Ga4Al3SbAs6 (R3m)

Ga4Al3SbAs6 was derived from In4Al3PAs6 (R3m; itself made from InAs by substitution) by replacing In by Ga, then replacing P by Sb.

We optimised the atoms and lattice with plane-wave HSE06 in VASP, keeping the symmetry. For comparison we relaxed it with r2SCAN (VASP) and the machine-learned potential SevenNet-l3i5+D3(BJ).

Computing times, on virtual CPUs of a shared Intel Xeon server
Method | k-points | One run
HSE06 (VASP) | 3×3×3 | 12 min on 16 CPUs
r2SCAN (VASP) | 7×7×7 | 4 min on 8 CPUs
TASK (VASP) | 7×7×7 | 5 min on 4 CPUs
SCAN (VASP) | 7×7×7 | 26 min on 4 CPUs
r2SCAN0 (VASP) | 4×4×4 | 23 min on 16 CPUs
SevenNet-l3i5+D3(BJ) | n/a | under 1 s on 1 CPU
One run is the wall time to compute the 14-atom cell from scratch, at fixed geometry with those k-points, plus any analysis of its bands, orbitals and charges, which differs between methods. Semilocal runs correct the energies, forces and stresses of HSE06 (VASP) for a coarse k-mesh, and a single run's time leaves them out.

Spin-orbit coupling is left out of the properties listed below, though the crystal holds Sb. The HSE06 k-mesh is coarse, which can put its gap about 0.1 eV off.

Method | Band gap (eV) | Formation energy (eV/atom) | Volume per atom (Å³) | Bulk modulus (GPa)
HSE06 | 0.75 | −0.475 | 23.77 | n/a
r2SCAN | 0.24 | −0.458 | 23.73 | n/a
SevenNet-l3i5+D3(BJ) | n/a | −0.306 | 23.81 | 64

In HSE06 the valence edge is mainly Sb p; the conduction edge is mainly Ga s and As s. r2SCAN0 typically makes a semiconductor's gap 0.7 eV too wide. The hybrid r2SCAN0 in the program VASP disagrees on the band gap, giving 1.54 eV.

At 0 K, SevenNet-l3i5+D3(BJ) finds no imaginary vibration in a supercell of 56 atoms.

Trigonal, R3m (No. 160, hexagonal axes), with a = 4.065 Å, c = 69.762 Å
Al 3a (0, 0, 0.6813), 3a (0, 0, 0.1080), 3a (0, 0, 0.2482)
Sb 3a (0, 0, 0.9996)
As 3a (0, 0, 0.7165), 3a (0, 0, 0.4300), 3a (0, 0, 0.1433), 3a (0, 0, 0.8567), 3a (0, 0, 0.5702), 3a (0, 0, 0.2835)
Ga 3a (0, 0, 0.3947), 3a (0, 0, 0.8215), 3a (0, 0, 0.5349), 3a (0, 0, 0.9617)